Relaxed structures from a DFT study of interstitial B in ZnInGaO4 (R3m)

They can include metastable forms and reference structures, such as a clean host or a free molecule. Learned potentials proposed many of the starting structures, and made any amorphous part.

A periodic cell (BGa9In9O36Zn9, net moment 1 μB), relaxed in HSE06:
64
Lattice="-4.966 -8.6013 0 4.966 -8.6013 0 -1.6553 -4.7785 8.5883" pbc="T T T"
Zn 1.653 -8.577 0.147
Zn -0.02 -11.48 0.154
Zn -1.599 -2.9 0.179
O 0.025 -15.305 0.543
O -1.672 -12.426 0.537
O -3.337 -9.531 0.52
O -1.691 -6.679 0.522
O 1.65 -6.674 0.536
O 1.676 -12.474 0.596
O 3.362 -9.55 0.592
O -0.026 -9.542 0.573
O 0.031 -3.84 0.564
O -0.014 -11.462 2.45
Ga -0.001 -15.288 2.468
O -1.66 -14.332 2.499
Ga -1.676 -12.412 2.502
Ga 1.654 -12.413 2.511
O 3.325 -11.473 2.467
O -3.32 -11.447 2.475
Ga -3.303 -9.55 2.457
Ga 3.301 -9.557 2.506
Ga -0.016 -9.548 2.535
O -1.664 -8.594 2.482
O 1.642 -8.59 2.451
Ga -1.656 -6.696 2.46
Ga 1.637 -6.676 2.502
O -0.02 -5.734 2.479
Ga 0.013 -3.828 2.541
O 0.006 -17.205 2.619
O 1.662 -14.336 2.621
O -3.355 -15.288 4.444
O -0.022 -15.277 4.439
O -1.686 -12.382 4.439
O 1.641 -12.32 4.431
O -3.252 -9.551 4.438
O 3.211 -9.587 4.429
O -1.632 -6.738 4.443
O -4.976 -12.416 4.468
O -0.006 -9.558 4.465
In -0.036 -17.32 5.205
In 1.735 -14.242 5.215
In -1.733 -14.282 5.387
In -1.644 -8.604 5.492
In -3.324 -11.464 5.557
In 3.296 -11.457 5.565
In -0.038 -11.42 5.614
In 1.591 -8.592 5.585
In -0.008 -5.72 5.558
O -4.979 -10.472 6.528
O -1.697 -4.784 6.531
O -3.309 -13.378 6.587
O 1.684 -10.503 6.629
O -1.761 -10.408 6.614
O -0.12 -7.61 6.609
O 1.389 -16.105 6.709
O -1.007 -16.092 6.842
O 0.178 -14.044 6.847
B 0.191 -15.418 6.931
Zn 3.295 -13.381 8.489
Zn -4.971 -10.497 8.486
Zn -3.311 -13.378 8.555
Zn -1.67 -10.51 8.569
Zn 1.659 -10.513 8.574
Zn -0.009 -7.633 8.567

A periodic cell (BGa9In9O36Zn9, charge +3), relaxed in DD-RSH-CAM:
64
Lattice="-4.966 -8.6013 0 4.966 -8.6013 0 -1.6553 -4.7785 8.5883" pbc="T T T"
Zn -1.663 -14.313 0.021
Zn -0.031 -11.465 0.021
O 3.173 -9.628 0.001
Zn 1.503 -8.472 0.235
Zn -1.61 -3.054 0.255
O 0.007 -15.315 0.561
O 1.629 -12.471 0.586
O -1.67 -12.414 0.584
O -3.335 -9.559 0.567
O -0.049 -9.549 0.575
O -1.646 -6.682 0.555
O 1.639 -6.623 0.599
O 0.073 -3.842 0.63
O -0.1 -17.281 2.41
O 3.319 -11.38 2.4
O 1.738 -8.635 2.389
Ga -0.043 -15.335 2.478
O -1.652 -14.321 2.523
Ga -1.642 -12.42 2.536
Ga 1.632 -12.381 2.493
O -0.013 -11.454 2.504
Ga -3.33 -9.551 2.525
Ga -0.013 -9.56 2.511
O -1.67 -8.618 2.523
Ga -1.606 -6.713 2.462
O 1.667 -14.336 2.633
O -3.267 -11.444 2.636
Ga 1.664 -6.661 2.566
O 0.012 -5.724 2.551
Ga 0.053 -3.817 2.587
Ga 3.295 -9.563 2.827
O -0.028 -15.359 4.42
O 1.669 -12.297 4.425
O 0.085 -9.518 4.427
O -1.574 -6.762 4.432
O -3.306 -15.342 4.482
O -4.983 -12.387 4.497
O -3.329 -9.438 4.541
O -1.674 -18.167 4.64
O -1.538 -12.464 4.56
In 1.725 -14.292 4.949
In -1.565 -8.624 5.429
In -1.673 -14.383 5.499
In -3.289 -11.454 5.525
In 0.036 -11.374 5.469
In 0.019 -5.727 5.539
In -0.02 -17.184 5.614
In 3.329 -11.477 5.666
In 1.646 -8.584 5.66
O -1.628 -10.473 6.549
O -1.7 -4.825 6.497
O -1.652 -16.22 6.625
O -3.28 -13.375 6.562
O -4.92 -10.488 6.611
O 1.618 -10.542 6.625
O -0.044 -7.644 6.589
O 1.445 -15.863 6.745
O 0.251 -13.767 6.703
B 1.082 -14.669 7.327
Zn -6.569 -13.371 8.496
Zn -3.347 -13.385 8.55
Zn -4.951 -16.238 8.567
Zn -4.966 -10.543 8.568
Zn -1.646 -10.489 8.552

A periodic cell (BGa9In9O36Zn9, charge +1), relaxed in DD-RSH-CAM:
64
Lattice="-4.966 -8.6013 0 4.966 -8.6013 0 -1.6553 -4.7785 8.5883" pbc="T T T"
Zn -0.009 -11.485 0.174
Zn 1.665 -8.585 0.174
Zn -1.633 -2.88 0.18
O -1.66 -12.445 0.546
O -3.327 -9.547 0.526
O -1.672 -6.681 0.527
O 1.671 -6.676 0.545
O 0.011 -15.297 0.574
O 1.664 -12.465 0.613
O -0.016 -9.548 0.566
O 3.351 -9.544 0.612
O 0.005 -3.826 0.575
Ga 0.006 -15.294 2.485
Ga -1.665 -12.413 2.497
Ga 1.653 -12.423 2.525
O -3.303 -11.462 2.493
O -0.008 -11.462 2.462
O 3.309 -11.466 2.524
Ga -3.294 -9.561 2.463
Ga 3.309 -9.553 2.525
Ga -0.022 -9.544 2.486
O -1.664 -8.595 2.478
O 1.647 -8.595 2.461
Ga -1.642 -6.701 2.464
Ga 1.641 -6.686 2.497
O 0 -5.742 2.493
O 0.015 -17.22 2.637
O -1.672 -14.325 2.587
O 1.679 -14.338 2.637
Ga 0.012 -3.828 2.55
O -0.009 -15.285 4.441
O 0.002 -9.557 4.411
O -1.74 -18.139 4.483
O -3.339 -15.36 4.473
O -4.96 -12.426 4.481
O -1.607 -12.363 4.474
O 1.598 -12.359 4.483
O -3.225 -9.556 4.471
O -1.61 -6.762 4.471
In 0.011 -17.311 5.236
In 1.756 -14.289 5.236
In -1.753 -14.277 5.269
In -0.005 -11.384 5.489
In -1.589 -8.639 5.472
In 1.581 -8.637 5.488
In -3.31 -11.468 5.57
In 3.316 -11.47 5.559
In 0.001 -5.732 5.57
O -3.281 -13.395 6.54
O -4.969 -10.472 6.531
O -1.691 -4.793 6.531
O -1.631 -10.497 6.583
O 1.643 -10.504 6.576
O 0 -7.672 6.583
O -1.179 -15.986 6.763
O 1.206 -15.986 6.764
O 0.012 -13.92 6.762
B 0.011 -15.296 6.866
Zn -3.308 -13.381 8.539
Zn -4.963 -10.501 8.512
Zn -1.664 -4.787 8.513
Zn -1.656 -10.502 8.582
Zn 1.662 -10.516 8.551
Zn -0.01 -7.65 8.582

A periodic cell (BGa9In9O36Zn9, net moment 1 μB), relaxed in DD-RSH-CAM:
64
Lattice="-4.966 -8.6013 0 4.966 -8.6013 0 -1.6553 -4.7785 8.5883" pbc="T T T"
Zn -0.009 -11.482 0.169
Zn 1.659 -8.586 0.161
Zn -1.596 -2.901 0.205
O -3.336 -9.531 0.53
O -1.689 -6.679 0.533
O 0.02 -15.301 0.552
O 1.677 -12.474 0.611
O -1.673 -12.423 0.551
O -0.028 -9.542 0.587
O 3.363 -9.549 0.608
O 1.648 -6.674 0.551
O 0.038 -3.843 0.579
Ga -0.004 -15.286 2.477
O -1.66 -14.332 2.5
Ga -1.68 -12.413 2.502
Ga 1.658 -12.419 2.516
O -0.011 -11.464 2.453
O 3.33 -11.475 2.459
O -3.32 -11.441 2.481
Ga 3.307 -9.558 2.511
Ga -3.307 -9.547 2.462
Ga -0.021 -9.547 2.526
O -1.668 -8.591 2.482
O 1.643 -8.593 2.455
Ga -1.66 -6.694 2.466
Ga 1.637 -6.673 2.502
O -0.023 -5.738 2.487
Ga 0.019 -3.831 2.547
O 0.006 -17.199 2.603
O 1.657 -14.34 2.604
O -3.355 -15.284 4.441
O -0.017 -15.279 4.45
O -1.695 -12.383 4.433
O 1.652 -12.328 4.426
O 3.221 -9.589 4.425
O -3.26 -9.54 4.441
O -1.646 -6.736 4.449
O -4.976 -12.416 4.47
O -0.011 -9.557 4.452
In -0.04 -17.324 5.215
In 1.734 -14.235 5.227
In -1.735 -14.278 5.378
In -3.321 -11.458 5.549
In -1.643 -8.605 5.479
In 3.292 -11.455 5.56
In -0.039 -11.41 5.586
In 1.58 -8.598 5.551
In -0.011 -5.724 5.551
O -4.98 -10.482 6.518
O -1.689 -4.779 6.521
O -3.313 -13.375 6.57
O 1.68 -10.494 6.607
O -1.758 -10.404 6.597
O -0.117 -7.616 6.589
O 1.378 -16.102 6.721
O -0.988 -16.093 6.848
B 0.193 -15.423 6.917
O 0.185 -14.066 6.855
Zn 3.298 -13.378 8.494
Zn -4.972 -10.5 8.492
Zn -3.315 -13.375 8.553
Zn -1.67 -10.51 8.564
Zn 1.655 -10.51 8.568
Zn -0.008 -7.633 8.563

A periodic cell (BGa9In9O36Zn9, charge +2, net moment 1 μB), relaxed in DD-RSH-CAM:
64
Lattice="-4.966 -8.6013 0 4.966 -8.6013 0 -1.6553 -4.7785 8.5883" pbc="T T T"
Zn 1.597 -8.563 0.035
Zn 3.245 -5.707 0.035
Zn -0.122 -11.401 0.11
Zn -3.305 -5.808 0.122
Zn -1.591 -2.84 0.125
O -0.028 -15.298 0.546
O -3.332 -9.547 0.547
O 3.3 -9.533 0.545
O -1.708 -12.394 0.568
O -0.055 -9.531 0.567
O -1.645 -6.683 0.6
O 1.591 -6.655 0.592
O -0.002 -3.839 0.601
Ga -0.035 -15.199 2.45
O 1.647 -14.211 2.37
O 0.061 -11.505 2.388
O 3.198 -11.526 2.371
Ga -3.275 -9.579 2.443
Ga 3.212 -9.575 2.45
O -1.702 -14.312 2.474
Ga -1.68 -12.415 2.531
O -3.339 -11.479 2.527
Ga -0.021 -9.543 2.531
O -1.661 -8.574 2.527
O 1.61 -8.575 2.474
Ga 1.624 -6.673 2.546
O -0.036 -17.184 2.59
Ga -1.674 -6.672 2.564
Ga -0.026 -3.818 2.565
O -0.029 -5.719 2.706
Ga 1.625 -12.408 2.832
O 0.013 -15.135 4.381
O -3.251 -9.593 4.395
O 3.18 -9.648 4.381
O -1.626 -12.398 4.461
O -5.029 -12.288 4.549
O -0.009 -9.599 4.46
O -1.806 -6.706 4.549
O -3.236 -15.336 4.551
O 1.638 -12.416 4.646
In -0.044 -17.179 4.793
In -1.646 -14.29 5.538
In -3.286 -11.446 5.495
In -1.663 -8.636 5.494
In 1.62 -8.634 5.538
In -0.028 -5.719 5.511
In -0.034 -11.45 5.626
In 1.593 -14.345 5.679
In 3.287 -11.412 5.679
O -0.033 -18.623 6.643
O -1.266 -16.473 6.607
O 1.21 -16.468 6.645
O -0.051 -13.384 6.637
O -3.337 -13.346 6.555
O -1.708 -10.483 6.586
O 1.633 -10.468 6.637
O -0.043 -7.641 6.555
O -1.663 -4.775 6.607
B -0.037 -17.182 7.162
Zn -3.33 -13.349 8.549
Zn -0.039 -7.648 8.549
O -0.042 -17.182 8.585
Zn 3.301 -13.376 8.564
Zn -1.686 -10.498 8.561
